Relaxed structures: IrPt2NiAl4

In IrPt2NiAl4, a fraction x of the Pt atoms was replaced by Ag. Every composition used one cell of 16 atoms with 4 of these sites, and the atoms and the lattice relaxed.

IrPt2NiAl4 (Fmm2), relaxed in r2SCAN (VASP):
{"group": "Fmm2", "cell": {"a": 5.785, "b": 5.786, "c": 12.992}, "sites": [["Al", "8b", 0.25, 0.25, 0.1223], ["Al", "8b", 0.25, 0.25, 0.3786], ["Ir", "4a", 0, 0, 0.2592], ["Ni", "4a", 0, 0, 0.4913], ["Pt", "4a", 0, 0, 0.0062], ["Pt", "4a", 0, 0, 0.7414]]}

IrPt2NiAl4 (Fmm2), relaxed in PBEsol (VASP):
{"group": "Fmm2", "cell": {"a": 5.771, "b": 5.773, "c": 13.001}, "sites": [["Al", "8b", 0.25, 0.25, 0.1223], ["Al", "8b", 0.25, 0.25, 0.3786], ["Ir", "4a", 0, 0, 0.2589], ["Ni", "4a", 0, 0, 0.4914], ["Pt", "4a", 0, 0, 0.0059], ["Pt", "4a", 0, 0, 0.742]]}

Ir2AgPt3Ni2Al8 (Amm2), relaxed in PBEsol (VASP):
{"group": "Amm2", "cell": {"a": 5.874, "b": 5.851, "c": 12.734}, "sites": [["Ag", "2a", 0, 0, 0.0035], ["Al", "8f", 0.2414, 0.2459, 0.3762], ["Al", "8f", 0.2625, 0.2391, 0.6226], ["Ir", "2a", 0, 0, 0.7401], ["Ir", "2b", 0.5, 0, 0.2427], ["Ni", "2a", 0, 0, 0.5101], ["Ni", "2b", 0.5, 0, 0.0076], ["Pt", "2a", 0, 0, 0.2461], ["Pt", "2b", 0.5, 0, 0.4857], ["Pt", "2b", 0.5, 0, 0.7687]]}

IrAgPtNiAl4 (Amm2), relaxed in PBEsol (VASP):
{"group": "Amm2", "cell": {"a": 5.938, "b": 5.932, "c": 12.55}, "sites": [["Ag", "2a", 0, 0, 0.9985], ["Ag", "2b", 0.5, 0, 0.7678], ["Al", "8f", 0.2397, 0.2393, 0.3771], ["Al", "8f", 0.2583, 0.243, 0.6217], ["Ir", "2a", 0, 0, 0.7443], ["Ir", "2b", 0.5, 0, 0.2428], ["Ni", "2a", 0, 0, 0.5122], ["Ni", "2b", 0.5, 0, 0.0055], ["Pt", "2a", 0, 0, 0.2442], ["Pt", "2b", 0.5, 0, 0.4897]]}

Ir2Ag3PtNi2Al8 (Amm2), relaxed in PBEsol (VASP):
{"group": "Amm2", "cell": {"a": 6.019, "b": 6.034, "c": 12.325}, "sites": [["Ag", "2a", 0, 0, 0.7596], ["Ag", "2a", 0, 0, 0.9997], ["Ag", "2b", 0.5, 0, 0.2285], ["Al", "8f", 0.2403, 0.2411, 0.6219], ["Al", "8f", 0.263, 0.2377, 0.379], ["Ir", "2a", 0, 0, 0.2552], ["Ir", "2b", 0.5, 0, 0.7574], ["Ni", "2a", 0, 0, 0.4912], ["Ni", "2b", 0.5, 0, 0.9935], ["Pt", "2b", 0.5, 0, 0.5117]]}

IrAg2NiAl4 (Fmm2), relaxed in r2SCAN (VASP):
{"group": "Fmm2", "cell": {"a": 6.067, "b": 6.077, "c": 12.339}, "sites": [["Ag", "4a", 0, 0, 0.2554], ["Ag", "4a", 0, 0, 0.9957], ["Al", "8b", 0.25, 0.25, 0.1225], ["Al", "8b", 0.25, 0.25, 0.3769], ["Ir", "4a", 0, 0, 0.7451], ["Ni", "4a", 0, 0, 0.505]]}

IrAg2NiAl4 (Fmm2), relaxed in PBEsol (VASP):
{"group": "Fmm2", "cell": {"a": 6.051, "b": 6.063, "c": 12.323}, "sites": [["Ag", "4a", 0, 0, 0.2552], ["Ag", "4a", 0, 0, 0.9954], ["Al", "8b", 0.25, 0.25, 0.1224], ["Al", "8b", 0.25, 0.25, 0.3769], ["Ir", "4a", 0, 0, 0.7453], ["Ni", "4a", 0, 0, 0.5054]]}
